Relaxed structures: Sc2Ge2O7

The amount of Cu in Sc2Ge2O7 was varied, by putting it in place of one Ge atom in cells of 33 and 22 atoms. In each cell the atoms and the lattice relaxed.

Cu substituting for Ge in Sc2Ge2O7 (C2/m), 16.7% Cu, spin-polarized, relaxed in HSE06:
33
Lattice="-5.4139 0 -4.8967 -4.2093 -4.4003 4.843 -4.2093 4.4003 4.843" pbc="T T T"
Cu -4.009 0 -2.946
O -5.598 0 -2.186
Ge -7.335 0 -2.056
O -3.249 0 -1.224
O -7.67 -1.425 -1.082
O -7.67 1.425 -1.082
Sc -6.448 -2.689 -0.086
Sc -6.448 2.689 -0.086
O -8.348 -2.908 0.789
O -8.348 2.908 0.789
O -5.097 -1.446 0.963
O -5.097 1.446 0.963
O -9.335 0 1.27
O -2.77 0 1.313
Ge -5.294 0 1.938
O -6.938 0 2.4
Ge -8.587 0 2.857
O -11.027 0 3.474
O -4.519 0 3.51
O -8.764 -1.438 3.847
O -8.764 1.438 3.847
O -5.493 -2.875 3.858
O -5.493 2.875 3.858
Sc -4.235 -1.615 4.828
Sc -4.235 1.615 4.828
Sc -7.422 -2.701 4.871
Sc -7.422 2.701 4.871
O -6.135 -1.444 5.859
O -6.135 1.444 5.859
O -10.618 0 6.229
Ge -6.441 0 6.813
O -8.166 0 6.993
Ge -9.712 0 7.839

Cu substituting for Ge in Sc2Ge2O7 (C2/m), 16.7% Cu, spin-polarized, relaxed in PBEsol:
33
Lattice="-5.3986 0 -4.9174 -4.1801 -4.3999 4.8441 -4.1801 4.3999 4.8441" pbc="T T T"
Cu -4.008 0 -2.966
Ge -7.34 0 -2.083
O -5.573 0 -2.131
O -3.217 0 -1.236
O -7.64 -1.445 -1.109
O -7.64 1.445 -1.109
Sc -6.427 -2.682 -0.078
Sc -6.427 2.682 -0.078
O -8.313 -2.894 0.783
O -8.313 2.894 0.783
O -5.068 -1.46 0.953
O -5.068 1.46 0.953
O -9.32 0 1.253
O -2.777 0 1.288
Ge -5.249 0 1.931
O -6.909 0 2.376
Ge -8.566 0 2.852
O -10.95 0 3.472
O -4.462 0 3.512
O -5.452 -2.856 3.849
O -8.719 -1.454 3.84
O -8.719 1.454 3.84
O -5.452 2.856 3.849
Sc -4.196 -1.622 4.838
Sc -4.196 1.622 4.838
Sc -7.378 -2.69 4.854
Sc -7.378 2.69 4.854
O -6.088 -1.467 5.861
O -6.088 1.467 5.861
O -10.546 0 6.198
Ge -6.371 0 6.811
O -8.117 0 6.947
Ge -9.653 0 7.835

Cu substituting for Ge in Sc2Ge2O7 (C2/m), 16.7% Cu, spin-polarized, relaxed in r2SCAN:
33
Lattice="-5.428 0 -4.9062 -4.2077 -4.3944 4.8384 -4.2077 4.3944 4.8384" pbc="T T T"
Cu -4.03 0 -2.957
O -5.609 0 -2.15
Ge -7.361 0 -2.085
O -3.251 0 -1.233
O -7.679 -1.435 -1.118
O -7.679 1.435 -1.118
Sc -6.469 -2.682 -0.093
Sc -6.469 2.682 -0.093
O -8.369 -2.901 0.785
O -8.369 2.901 0.785
O -5.117 -1.441 0.961
O -5.117 1.441 0.961
O -9.29 0 1.242
O -2.757 0 1.28
Ge -5.303 0 1.947
O -6.904 0 2.548
Ge -8.593 0 2.849
O -11.05 0 3.456
O -4.466 0 3.49
O -5.495 -2.861 3.835
O -8.79 -1.447 3.828
O -8.79 1.447 3.828
O -5.495 2.861 3.835
Sc -4.225 -1.618 4.822
Sc -4.225 1.618 4.822
Sc -7.429 -2.686 4.854
Sc -7.429 2.686 4.854
O -6.126 -1.442 5.854
O -6.126 1.442 5.854
O -10.618 0 6.202
Ge -6.452 0 6.808
O -8.183 0 6.95
Ge -9.724 0 7.819

Cu substituting for Ge in Sc2Ge2O7 (C2/m), 25% Cu, spin-polarized, relaxed in HSE06:
22
Lattice="-6.4552 0 0.0284 2.1719 -4.4083 4.8059 2.1719 4.4083 4.8059" pbc="T T T"
O -2.753 0 1.257
Cu -5.467 0 1.969
Ge -2.305 0 2.95
O -0.472 0 2.912
O -4.357 0 3.473
O 0.874 -2.968 3.8
O 0.874 2.968 3.8
O -2.386 -1.511 3.856
O -2.386 1.511 3.856
Sc -1.046 -2.763 4.816
Sc 2.147 -1.689 4.79
Sc 2.147 1.689 4.79
Sc -1.046 2.763 4.816
O -3.002 -2.932 5.795
O 0.269 -1.483 5.77
O 0.269 1.483 5.77
O -3.002 2.932 5.795
O 2.345 0 6.131
Ge 0.1 0 6.702
O -1.611 0 6.996
Ge 3.269 0 7.637
O 0.767 0 8.332

Cu substituting for Ge in Sc2Ge2O7 (C2/m), 25% Cu, spin-polarized, relaxed in PBEsol:
22
Lattice="-6.3939 0 0.0174 2.1595 -4.418 4.819 2.1595 4.418 4.819" pbc="T T T"
O -2.711 0 1.242
Cu -5.413 0 1.961
Ge -2.305 0 2.959
O -0.456 0 2.992
O -4.281 0 3.497
O 0.886 -2.973 3.804
O -2.352 -1.551 3.838
O -2.352 1.551 3.838
O 0.886 2.973 3.804
Sc -1.033 -2.774 4.838
Sc 2.137 -1.701 4.804
Sc 2.137 1.701 4.804
Sc -1.033 2.774 4.838
O -2.964 -2.916 5.819
O 0.285 -1.521 5.786
O 0.285 1.521 5.786
O -2.964 2.916 5.819
O 2.261 0 6.182
Ge 0.162 0 6.703
O -1.602 0 6.841
Ge 3.281 0 7.649
O 0.716 0 8.391

Cu substituting for Ge in Sc2Ge2O7 (C2/m), 25% Cu, spin-polarized, relaxed in r2SCAN:
22
Lattice="-6.4415 0 0.0231 2.1712 -4.4134 4.8087 2.1712 4.4134 4.8087" pbc="T T T"
O -2.731 0 1.249
Cu -5.462 0 1.969
Ge -2.313 0 2.952
O -0.472 0 2.956
O -4.329 0 3.477
O 0.884 -2.975 3.791
O -2.375 -1.531 3.837
O -2.375 1.531 3.837
O 0.884 2.975 3.791
Sc -1.041 -2.767 4.824
Sc 2.147 -1.695 4.793
Sc 2.147 1.695 4.793
Sc -1.041 2.767 4.824
O -2.99 -2.92 5.816
O 0.28 -1.499 5.779
O 0.28 1.499 5.779
O -2.99 2.92 5.816
O 2.313 0 6.153
Ge 0.127 0 6.7
O -1.609 0 6.903
Ge 3.291 0 7.628
O 0.728 0 8.357
